Relaxed structures: PbCdSnTe3

A uniaxial stress strained PbCdSnTe3 along [100]. Positive strain is tensile. Indices refer to the conventional cell of the ordered crystal (Cm). The atoms and the rest of the lattice relaxed, so that the only stress is the imposed one.

PbCdSnTe3 (Cm), relaxed in PBE (CP2K):
{"group": "Cm", "cell": {"a": 19.995, "b": 4.515, "c": 9.057, "beta": 102.4}, "sites": [["Cd", "2a", 0.1566, 0, 0.0563], ["Cd", "2a", 0.4847, 0, 0.2344], ["Pb", "2a", 0.3295, 0.5, 0.4178], ["Pb", "2a", 0.4996, 0, 0.7452], ["Sn", "2a", 0.1648, 0, 0.5635], ["Sn", "2a", 0.3319, 0.5, 0.9208], ["Te", "2a", 0.0078, 0, 0.4881], ["Te", "2a", 0.0078, 0, 0.0291], ["Te", "2a", 0.1697, 0.5, 0.3304], ["Te", "2a", 0.1751, 0.5, 0.8579], ["Te", "2a", 0.3342, 0, 0.1723], ["Te", "2a", 0.3384, 0, 0.6842]]}

PbCdSnTe3 (Cm), +1.5% uniaxial strain along [100], relaxed in PBEsol (VASP):
{"group": "Cm", "cell": {"a": 19.57, "b": 4.425, "c": 8.795, "beta": 104.39}, "sites": [["Cd", "2a", 0.0034, 0.5, 0.7541], ["Cd", "2a", 0.3335, 0.5, 0.9165], ["Pb", "2a", 0.1696, 0, 0.5843], ["Pb", "2a", 0.4989, 0, 0.2496], ["Sn", "2a", 0.1642, 0, 0.0789], ["Sn", "2a", 0.3341, 0.5, 0.4193], ["Te", "2a", 0.1666, 0.5, 0.8374], ["Te", "2a", 0.1679, 0.5, 0.3266], ["Te", "2a", 0.3295, 0, 0.1536], ["Te", "2a", 0.3379, 0, 0.6807], ["Te", "2a", 0.4958, 0.5, 0.9819], ["Te", "2a", 0.4985, 0.5, 0.5171]]}

PbCdSnTe3 (Cm), +1.5% uniaxial strain along [100], relaxed in PBE (CP2K):
{"group": "Cm", "cell": {"a": 20.306, "b": 4.502, "c": 9.033, "beta": 102.48}, "sites": [["Cd", "2a", 0.0176, 0.5, 0.762], ["Cd", "2a", 0.3475, 0.5, 0.9458], ["Pb", "2a", 0.0016, 0.5, 0.252], ["Pb", "2a", 0.1701, 0, 0.5805], ["Sn", "2a", 0.1699, 0, 0.0777], ["Sn", "2a", 0.3356, 0.5, 0.4383], ["Te", "2a", 0.1597, 0.5, 0.3162], ["Te", "2a", 0.1643, 0.5, 0.8286], ["Te", "2a", 0.3242, 0, 0.1411], ["Te", "2a", 0.3268, 0, 0.6708], ["Te", "2a", 0.4897, 0.5, 0.5147], ["Te", "2a", 0.4929, 0.5, 0.9724]]}

PbCdSnTe3 (Cm), +3% uniaxial strain along [100], relaxed in PBEsol (VASP):
{"group": "Cm", "cell": {"a": 19.859, "b": 4.413, "c": 8.783, "beta": 104.62}, "sites": [["Cd", "2a", 0.1606, 0, 0.0791], ["Cd", "2a", 0.4892, 0, 0.2428], ["Pb", "2a", 0.0006, 0.5, 0.7507], ["Pb", "2a", 0.33, 0.5, 0.4158], ["Sn", "2a", 0.1662, 0, 0.5785], ["Sn", "2a", 0.3339, 0.5, 0.9204], ["Te", "2a", 0.0049, 0, 0.021], ["Te", "2a", 0.006, 0, 0.4842], ["Te", "2a", 0.1669, 0.5, 0.3207], ["Te", "2a", 0.1724, 0.5, 0.8488], ["Te", "2a", 0.334, 0, 0.1629], ["Te", "2a", 0.3353, 0, 0.6752]]}

PbCdSnTe3 (Cm), +3% uniaxial strain along [100], relaxed in PBE (CP2K):
{"group": "Cm", "cell": {"a": 20.606, "b": 4.492, "c": 9.022, "beta": 102.73}, "sites": [["Cd", "2a", 0.1497, 0, 0.053], ["Cd", "2a", 0.4815, 0, 0.2415], ["Pb", "2a", 0.3296, 0.5, 0.4205], ["Pb", "2a", 0.4971, 0, 0.7501], ["Sn", "2a", 0.1638, 0, 0.561], ["Sn", "2a", 0.3284, 0.5, 0.9232], ["Te", "2a", 0.0068, 0, 0.0259], ["Te", "2a", 0.0123, 0, 0.4831], ["Te", "2a", 0.1752, 0.5, 0.3283], ["Te", "2a", 0.1763, 0.5, 0.8599], ["Te", "2a", 0.3377, 0, 0.1705], ["Te", "2a", 0.3417, 0, 0.683]]}

PbCdSnTe3 (Cm), +4.5% uniaxial strain along [100], relaxed in PBEsol (VASP):
{"group": "Cm", "cell": {"a": 20.148, "b": 4.401, "c": 8.77, "beta": 104.61}, "sites": [["Cd", "2a", 0.0164, 0.5, 0.7586], ["Cd", "2a", 0.3446, 0.5, 0.9234], ["Pb", "2a", 0.0004, 0.5, 0.2488], ["Pb", "2a", 0.1692, 0, 0.5839], ["Sn", "2a", 0.1683, 0, 0.0807], ["Sn", "2a", 0.3336, 0.5, 0.4226], ["Te", "2a", 0.1621, 0.5, 0.3238], ["Te", "2a", 0.1657, 0.5, 0.8374], ["Te", "2a", 0.3265, 0, 0.1494], ["Te", "2a", 0.3277, 0, 0.6782], ["Te", "2a", 0.4903, 0.5, 0.5158], ["Te", "2a", 0.4952, 0.5, 0.9774]]}

PbCdSnTe3 (Cm), +4.5% uniaxial strain along [100], relaxed in PBE (CP2K):
{"group": "Cm", "cell": {"a": 20.906, "b": 4.483, "c": 9.015, "beta": 103.05}, "sites": [["Cd", "2a", 0.1474, 0, 0.0509], ["Cd", "2a", 0.4811, 0, 0.2456], ["Pb", "2a", 0.3289, 0.5, 0.4212], ["Pb", "2a", 0.4958, 0, 0.7527], ["Sn", "2a", 0.1633, 0, 0.5598], ["Sn", "2a", 0.3266, 0.5, 0.9238], ["Te", "2a", 0.0069, 0, 0.0241], ["Te", "2a", 0.0141, 0, 0.4812], ["Te", "2a", 0.1766, 0.5, 0.3275], ["Te", "2a", 0.1767, 0.5, 0.8607], ["Te", "2a", 0.3397, 0, 0.1701], ["Te", "2a", 0.3429, 0, 0.6826]]}

PbCdSnTe3 (Cm), +4.5% uniaxial strain along [100], other dimensions held, relaxed in PBEsol (VASP):
{"group": "Cm", "cell": {"a": 20.148, "b": 4.434, "c": 8.823, "beta": 104.16}, "sites": [["Cd", "2a", 0.1552, 0, 0.0754], ["Cd", "2a", 0.4839, 0, 0.2414], ["Pb", "2a", 0.3307, 0.5, 0.4162], ["Pb", "2a", 0.4994, 0, 0.751], ["Sn", "2a", 0.1662, 0, 0.5759], ["Sn", "2a", 0.3312, 0.5, 0.9194], ["Te", "2a", 0.0052, 0, 0.0225], ["Te", "2a", 0.0098, 0, 0.4839], ["Te", "2a", 0.1721, 0.5, 0.3226], ["Te", "2a", 0.1736, 0.5, 0.8516], ["Te", "2a", 0.3348, 0, 0.1634], ["Te", "2a", 0.338, 0, 0.6767]]}

PbCdSnTe3 (Cm), +4.5% uniaxial strain along [100], other dimensions held, relaxed in PBE (CP2K):
{"group": "Cm", "cell": {"a": 20.906, "b": 4.514, "c": 9.075, "beta": 103.02}, "sites": [["Cd", "2a", 0.1462, 0, 0.0394], ["Cd", "2a", 0.4808, 0, 0.2539], ["Pb", "2a", 0.3289, 0.5, 0.4228], ["Pb", "2a", 0.495, 0, 0.7575], ["Sn", "2a", 0.1639, 0, 0.5544], ["Sn", "2a", 0.3274, 0.5, 0.9262], ["Te", "2a", 0.0068, 0, 0.0225], ["Te", "2a", 0.0146, 0, 0.4798], ["Te", "2a", 0.1766, 0.5, 0.3284], ["Te", "2a", 0.1776, 0.5, 0.8606], ["Te", "2a", 0.3397, 0, 0.1711], ["Te", "2a", 0.3424, 0, 0.6836]]}
